Crystal record: Pb2CdSnTe4 (P4mm)

The starting structure is that of PbTe (Fm-3m), with 1/4 of the Pb replaced by Cd and 1/4 of the Pb replaced by Sn in one ordered arrangement.

The DFT code relaxed the cell in r2SCAN, with the DFT code's soft PAW datasets, plane waves to 500 eV, Gaussian smearing of 0.1 eV. A copy was also relaxed with PBEsol and r2SCAN+SOC.

Computing times, on virtual CPUs of a shared AMD EPYC server
Method | k-points | One run
r2SCAN | 9×9×3 | 1.8 min on 1 CPU
PBEsol | 9×9×3 | 58 s on 1 CPU
r2SCAN+SOC | 9×9×3 | 2.4 min on 2 CPUs
HSE06 | 7×7×3 | 68 s on 6 CPUs
One run is the wall time to compute the 8-atom cell from scratch, at fixed geometry with those k-points, plus any analysis of its bands, orbitals and charges, which differs between methods.

The density of states is a broadened average over interpolated bands, and can be 20% or more from the value at the Fermi level itself.

The crystal is tetragonal (P4mm). Its primitive cell in JSON:
{"lattice_angstrom": [[0.0, -3.2057, 3.2057], [0.0, 3.2057, 3.2057], [-12.7048, 0.0, 0.0]], "species": ["Cd", "Sn", "Te", "Te", "Te", "Te", "Pb", "Pb"], "fractional": [[0.0, 0.0, 0.25], [0.5, 0.5, 0.0079], [0.0, 0.0, 0.0098], [0.5, 0.5, 0.7517], [0.0, 0.0, 0.4855], [0.5, 0.5, 0.2454], [0.0, 0.0, 0.7521], [0.5, 0.5, 0.4977]]}

Property | Method and value
Formation energy (eV/atom) | r2SCAN gives −0.405, PBEsol gives −0.307, r2SCAN+SOC gives −0.355
Volume per atom (Å³) | r2SCAN gives 32.64, PBEsol gives 31.29, r2SCAN+SOC gives 32.57
Density of states at E_F (states/eV per atom) | r2SCAN gives 0.07, PBEsol gives 0.13, r2SCAN+SOC gives 0.08
Highest phonon at Γ (cm⁻¹) | r2SCAN gives 121, PBEsol gives 118

It has no band gap in r2SCAN. It has none in HSE06 either.

At 0 K, r2SCAN finds it unstable, with imaginary vibration at the zone centre (down to 42i cm⁻¹).